Relaxed structures: Sc2Al5BN8

In Sc2Al5BN8, every Sc atom was replaced by Ga or Y. Each began in the structure of Sc2Al5BN8, and the atoms and the lattice relaxed within its symmetry.

Y2Al5BN8 (P3m1), held on the lattice of Sc2Al5BN8, relaxed in PBE (VASP):
{"group": "P3m1", "cell": {"a": 3.168, "c": 20.341}, "sites": [["Al", "1a", 0, 0, 0.3556], ["Al", "1a", 0, 0, 0.6357], ["Al", "1a", 0, 0, 0.8707], ["Al", "1c", "2/3", "1/3", 0.2371], ["Al", "1c", "2/3", "1/3", 0.7531], ["B", "1a", 0, 0, 0.1436], ["N", "1a", 0, 0, 0.2159], ["N", "1a", 0, 0, 0.4465], ["N", "1a", 0, 0, 0.7275], ["N", "1a", 0, 0, 0.9616], ["N", "1c", "2/3", "1/3", 0.1228], ["N", "1c", "2/3", "1/3", 0.3296], ["N", "1c", "2/3", "1/3", 0.6082], ["N", "1c", "2/3", "1/3", 0.8451], ["Y", "1c", "2/3", "1/3", 0.011], ["Y", "1c", "2/3", "1/3", 0.4958]]}
